Relaxed structures: Pd6Ag2B

Films of Pd6Ag2B with (111) faces were cut to different thicknesses. Each has the bulk's composition, and bare surfaces. Indices refer to the conventional cell of the ordered crystal (Fm-3m). The in-plane lattice was held at the bulk's, and all atoms relaxed.

The (111) surface of Pd6Ag2B (Fm-3m), 4.6 Å film, relaxed in r2SCAN:
9
Lattice="5.7247 0 0 -2.8623 4.9577 0 0 0 15.3689" pbc="T T F"
Ag 0 0 6.511
Pd 2.862 0.027 6.505
Pd 1.455 2.465 6.505
Pd 4.27 2.465 6.505
B 0 3.305 7.684
Pd 0 1.625 8.864
Ag 2.862 1.653 8.858
Pd -1.455 4.145 8.864
Pd 1.455 4.145 8.864

The (111) surface of Pd6Ag2B (Fm-3m), 4.6 Å film, relaxed in PBEsol:
9
Lattice="5.6721 0 0 -2.8361 4.9122 0 0 0 15.3689" pbc="T T F"
Ag 0 0 6.524
Pd 2.836 0.035 6.512
Pd 1.448 2.439 6.512
Pd 4.224 2.439 6.512
B 0 3.275 7.684
Ag 2.836 1.637 8.845
Pd 0 1.603 8.857
Pd -1.448 4.111 8.857
Pd 1.448 4.111 8.857

The (111) surface of Pd6Ag2B (Fm-3m), 9.3 Å film, relaxed in r2SCAN:
18
Lattice="5.7247 0 0 -2.8623 4.9577 0 0 0 20.0002" pbc="T T F"
Ag 0 0 6.495
Pd 2.862 0.02 6.483
Pd 1.448 2.469 6.483
Pd 4.276 2.469 6.483
B 0 3.305 7.68
Ag 2.862 1.653 8.828
Pd 0 1.614 8.86
Pd -1.465 4.151 8.86
Pd 1.465 4.151 8.86
Pd 1.398 0.807 11.141
Pd 4.327 0.807 11.141
Pd 2.862 3.344 11.141
Ag 0 3.305 11.172
B 2.862 1.653 12.32
Ag 0 0 13.505
Pd -1.414 2.489 13.517
Pd 1.414 2.489 13.517
Pd 0 4.938 13.517

The (111) surface of Pd6Ag2B (Fm-3m), 9.3 Å film, relaxed in PBEsol:
18
Lattice="5.6721 0 0 -2.8361 4.9122 0 0 0 20.0002" pbc="T T F"
Ag 0 0 6.529
Pd 2.836 0.028 6.506
Pd 1.442 2.442 6.506
Pd 4.23 2.442 6.506
B 0 3.275 7.692
Ag 2.836 1.637 8.837
Pd 0 1.596 8.871
Pd -1.454 4.114 8.871
Pd 1.454 4.114 8.871
Pd 1.383 0.798 11.129
Pd 4.29 0.798 11.129
Pd 2.836 3.316 11.129
Ag 0 3.275 11.163
B 2.836 1.637 12.308
Ag 0 0 13.471
Pd -1.394 2.47 13.494
Pd 1.394 2.47 13.494
Pd 0 4.885 13.494

The (111) surface of Pd6Ag2B (Fm-3m), 13.9 Å film, relaxed in r2SCAN:
27
Lattice="5.7247 0 0 -2.8623 4.9577 0 0 0 24.6314" pbc="T T F"
Ag 0 0 6.483
Pd 2.862 0.021 6.464
Pd 1.45 2.468 6.464
Pd 4.275 2.468 6.464
B 0 3.305 7.655
Pd 0 1.618 8.844
Ag 2.862 1.653 8.811
Pd -1.461 4.149 8.844
Pd 1.461 4.149 8.844
Pd 1.402 0.809 11.127
Pd 4.323 0.809 11.127
Pd 2.862 3.339 11.127
Ag 0 3.305 11.152
B 2.862 1.653 12.316
Ag 0 0 13.48
Pd -1.402 2.496 13.504
Pd 1.402 2.496 13.504
Pd 0 4.924 13.504
Pd 0 1.687 15.787
Ag 2.862 1.653 15.821
Pd -1.401 4.114 15.787
Pd 1.401 4.114 15.787
B 0 0 16.977
Ag 0 3.305 18.148
Pd 1.45 0.837 18.167
Pd 4.275 0.837 18.167
Pd 2.862 3.284 18.167

The (111) surface of Pd6Ag2B (Fm-3m), 13.9 Å film, relaxed in PBEsol:
27
Lattice="5.6721 0 0 -2.8361 4.9122 0 0 0 24.6314" pbc="T T F"
Ag 0 0 6.537
Pd 2.836 0.03 6.509
Pd 1.444 2.441 6.509
Pd 4.229 2.441 6.509
B 0 3.275 7.69
Ag 2.836 1.637 8.84
Pd 0 1.6 8.876
Pd -1.451 4.112 8.876
Pd 1.451 4.112 8.876
Pd 1.386 0.8 11.133
Pd 4.287 0.8 11.133
Pd 2.836 3.312 11.133
Ag 0 3.275 11.163
B 2.836 1.637 12.316
Ag 0 0 13.469
Pd -1.386 2.475 13.499
Pd 1.386 2.475 13.499
Pd 0 4.875 13.499
Ag 2.836 1.637 15.791
Pd 0 1.675 15.756
Pd -1.385 4.075 15.756
Pd 1.385 4.075 15.756
B 0 0 16.942
Pd 1.444 0.833 18.123
Pd 4.229 0.833 18.123
Pd 2.836 3.245 18.123
Ag 0 3.275 18.094

The (111) surface of Pd6Ag2B (Fm-3m), 18.5 Å film, relaxed in r2SCAN:
36
Lattice="5.7247 0 0 -2.8623 4.9577 0 0 0 29.2627" pbc="T T F"
Pd 2.862 0.022 6.44
Pd 1.45 2.468 6.44
Pd 4.275 2.468 6.44
Ag 0 0 6.454
B 0 3.305 7.63
Pd 0 1.617 8.82
Ag 2.862 1.653 8.786
Pd -1.462 4.149 8.82
Pd 1.462 4.149 8.82
Pd 1.402 0.809 11.105
Pd 4.323 0.809 11.105
Ag 0 3.305 11.131
Pd 2.862 3.339 11.105
B 2.862 1.653 12.291
Ag 0 0 13.46
Pd -1.403 2.495 13.487
Pd 1.403 2.495 13.487
Pd 0 4.925 13.487
Pd 0 1.685 15.776
Ag 2.862 1.653 15.802
Pd -1.403 4.115 15.776
Pd 1.403 4.115 15.776
B 0 0 16.972
Ag 0 3.305 18.132
Pd 1.46 0.843 18.158
Pd 4.264 0.843 18.158
Pd 2.862 3.271 18.158
Pd 2.862 0.036 20.443
Pd 1.462 2.461 20.443
Pd 4.262 2.461 20.443
Ag 0 0 20.476
B 0 3.305 21.633
Pd 0 1.631 22.823
Ag 2.862 1.653 22.808
Pd -1.45 4.142 22.823
Pd 1.45 4.142 22.823

The (111) surface of Pd6Ag2B (Fm-3m), 18.5 Å film, relaxed in PBEsol:
36
Lattice="5.6721 0 0 -2.8361 4.9122 0 0 0 29.2627" pbc="T T F"
Ag 0 0 6.532
Pd 2.836 0.03 6.508
Pd 1.444 2.441 6.508
Pd 4.228 2.441 6.508
B 0 3.275 7.686
Ag 2.836 1.637 8.839
Pd 0 1.599 8.874
Pd -1.451 4.113 8.874
Pd 1.451 4.113 8.874
Pd 1.386 0.8 11.132
Pd 4.287 0.8 11.132
Pd 2.836 3.312 11.132
Ag 0 3.275 11.163
B 2.836 1.637 12.314
Ag 0 0 13.471
Pd -1.386 2.474 13.501
Pd 1.386 2.474 13.501
Pd 0 4.876 13.501
Ag 2.836 1.637 15.792
Pd 0 1.674 15.762
Pd -1.386 4.075 15.762
Pd 1.386 4.075 15.762
B 0 0 16.949
Pd 1.451 0.837 18.131
Pd 4.222 0.837 18.131
Pd 2.836 3.237 18.131
Ag 0 3.275 18.1
Ag 0 0 20.424
Pd 2.836 0.038 20.389
Pd 1.451 2.437 20.389
Pd 4.221 2.437 20.389
B 0 3.275 21.576
Ag 2.836 1.637 22.731
Pd 0 1.608 22.755
Pd -1.444 4.108 22.755
Pd 1.444 4.108 22.755
